Relaxed structures: ScGe2SbTe5

In ScGe2SbTe5, every Sc atom was replaced by Ga, In or Bi. Each began in the structure of ScGe2SbTe5, and the atoms and the lattice relaxed within its symmetry.

GaGe2SbTe5 (P3m1), relaxed in r2SCAN+rVV10 (VASP):
{"group": "P3m1", "cell": {"a": 4.165, "c": 16.907}, "sites": [["Ga", "1a", 0, 0, 0.6814], ["Ge", "1b", "1/3", "2/3", 0.0967], ["Ge", "1c", "2/3", "1/3", 0.8916], ["Sb", "1a", 0, 0, 0.3193], ["Te", "1a", 0, 0, 0.9949], ["Te", "1b", "1/3", "2/3", 0.4229], ["Te", "1b", "1/3", "2/3", 0.7939], ["Te", "1c", "2/3", "1/3", 0.197], ["Te", "1c", "2/3", "1/3", 0.6023]]}

InGe2SbTe5 (P3m1), relaxed in r2SCAN+rVV10 (VASP):
{"group": "P3m1", "cell": {"a": 4.243, "c": 17.027}, "sites": [["Ge", "1b", "1/3", "2/3", 0.0993], ["Ge", "1c", "2/3", "1/3", 0.8989], ["In", "1a", 0, 0, 0.6844], ["Sb", "1a", 0, 0, 0.3162], ["Te", "1a", 0, 0, 0.9962], ["Te", "1b", "1/3", "2/3", 0.4161], ["Te", "1b", "1/3", "2/3", 0.7989], ["Te", "1c", "2/3", "1/3", 0.1948], ["Te", "1c", "2/3", "1/3", 0.5952]]}

GaGe2SbTe5 (P3m1), held on the lattice of ScGe2SbTe5, relaxed in r2SCAN+rVV10 (VASP):
{"group": "P3m1", "cell": {"a": 4.204, "c": 17.092}, "sites": [["Ga", "1a", 0, 0, 0.6842], ["Ge", "1b", "1/3", "2/3", 0.0959], ["Ge", "1c", "2/3", "1/3", 0.8929], ["Sb", "1a", 0, 0, 0.316], ["Te", "1a", 0, 0, 0.9951], ["Te", "1b", "1/3", "2/3", 0.4176], ["Te", "1b", "1/3", "2/3", 0.7964], ["Te", "1c", "2/3", "1/3", 0.1951], ["Te", "1c", "2/3", "1/3", 0.6069]]}
